Magnetic moments of LiEuPb (P63mc)

The starting structure is that of LiTmSn (P63mc), with Tm replaced by Eu, and Sn replaced by Pb.

Method
VASP relaxed the atoms and the lattice in PBE+U, with PBE PAW potentials (Li_sv, Eu, Pb_d), a 520 eV cutoff, Gaussian smearing of 0.1 eV, U = 6 eV on Eu f and 3×3×4 k-points along the computed cell's own vectors. The spins are collinear and spin–orbit coupling is left out, so no moment has an orbital part. An atom's moment is the part within a sphere round it, so the atoms' moments needn't add up to the cell's. In a test, a search of spin orders like the one below ended with antiparallel spins for three in four known antiferromagnets, and with parallel ones for seven in eight ferromagnets.

Computing times, on virtual CPUs of a shared Intel Xeon server
Method | k-points | Work | Runs | Total CPU time
PBE+U (VASP) | 3×3×4 | 1 cell of 24 atoms, relaxed | 5 | 47 h
A total includes any relaxation, mostly from another method's geometry, and further runs for band edges, spin states, other properties or references, whose cells and meshes can differ.

The PBE+U formation energy is against the pure elements, each relaxed by the same method, and has no fitted corrections. In a test on known compounds, such values lay typically 0.05 eV per atom from measured enthalpies, and over 0.18 in one case of ten. It doesn't show whether the crystal is stable against other compounds.

Structure
The crystal is hexagonal, P63mc (No. 186), with a = 10.093 Å, c = 7.876 Å. These and the sites are of the conventional cell, and the computed one has 24 atoms.

Element | Site | Position | Spin moment in PBE+U (μB)
Li | 6c | 0.1676, 0.3352, 0.2160 | 0.00
Li | 2b | 2/3, 1/3, 0.3242 | 0.00
Eu | 2a | 0, 0, 0.0090 | 6.77
Eu | 6c | 0.5167, 0.0334, 0.0025 | 6.76
Pb | 6c | 0.3346, 0.1673, 0.2800 | 0.05
Pb | 2b | 1/3, 2/3, 0.2003 | 0.02

Results
Net spin moment of the 24-atom cell: PBE+U gives 58.36 μB
Formation energy: PBE+U gives −0.437 eV/atom
Volume: PBE+U gives 28.95 Å³ per atom

In PBE+U the state given has parallel spins, and no gap or one of under 0.1 eV. Its spins started with sizes of 7 μB on Eu. The crystal was first relaxed from a start with parallel spins, and two other patterns of signs were then tried at that geometry. The first state is the one given. The nearest other had antiparallel spins that don't cancel, with a net moment of 29.18 μB for this cell, and lay 3 meV per atom of Eu above it. So small a difference leaves the true order open. The relaxation kept the symmetry of the atoms and their starting spins. Any distortions of under 0.02 Å were then averaged out.